Relaxed structures: Ti3Co3SiGe2

In Ti3Co3SiGe2, every Co atom was replaced by Ni, Mo or W. Each began in the structure of Ti3Co3SiGe2, and the atoms and the lattice relaxed within its symmetry.

Ti3Mo3SiGe2 (P-62m), held on the lattice of Ti3Co3SiGe2, relaxed in PBE (VASP):
{"group": "P-62m", "cell": {"a": 6.167, "c": 3.683}, "sites": [["Ge", "2c", "1/3", "2/3", 0], ["Mo", "3f", 0, 0.7531, 0], ["Si", "1b", 0, 0, 0.5], ["Ti", "3g", 0, 0.4165, 0.5]]}
